Relaxed structures: SnSe2

A second layer was laid on a sheet of SnSe2, in different stackings. The atoms and the in-plane lattice relaxed, and the threefold axis kept the layers from sliding.

A sheet of SnSe2, relaxed in PBE+D3(BJ) (VASP):
3
Lattice="3.8252 0 0 -1.9126 3.3128 0 0 0 16.1889" pbc="T T F"
Se 1.913 1.104 6.493
Sn 0 0 8.094
Se 0 2.209 9.696

A sheet of SnSe2, two layers, parallel, Se over Se, relaxed in PBE+D3(BJ) (VASP):
6
Lattice="3.82 0 0 -1.91 3.3082 0 0 0 23.1062" pbc="T T F"
Se 0 0 6.5
Sn 0 2.205 8.104
Se 1.91 1.103 9.709
Se 1.91 1.103 13.397
Sn 0 0 15.002
Se 0 2.205 16.606

A sheet of SnSe2, two layers, parallel, Se over Sn, relaxed in PBE+D3(BJ) (VASP):
6
Lattice="3.8285 0 0 -1.9143 3.3156 0 0 0 22.4062" pbc="T T F"
Se 0 0 6.485
Sn 0 2.21 8.083
Se 1.914 1.105 9.681
Se 0 2.21 12.725
Sn 1.914 1.105 14.323
Se 0 0 15.921

A sheet of SnSe2, two layers, parallel, Se over a deeper Se, relaxed in PBE+D3(BJ) (VASP):
6
Lattice="3.8337 0 0 -1.9168 3.32 0 0 0 22.4062" pbc="T T F"
Se 0 0 6.601
Sn 0 2.213 8.198
Se 1.917 1.107 9.797
Se 0 0 12.609
Sn 0 2.213 14.208
Se 1.917 1.107 15.806

A sheet of SnSe2, two layers, turned 180°, Se over Se, relaxed in PBE+D3(BJ) (VASP):
6
Lattice="3.8209 0 0 -1.9105 3.309 0 0 0 23.1062" pbc="T T F"
Se 0 0 6.479
Sn 0 2.206 8.082
Se 1.91 1.103 9.685
Se 1.91 1.103 13.421
Sn 0 2.206 15.024
Se 0 0 16.627
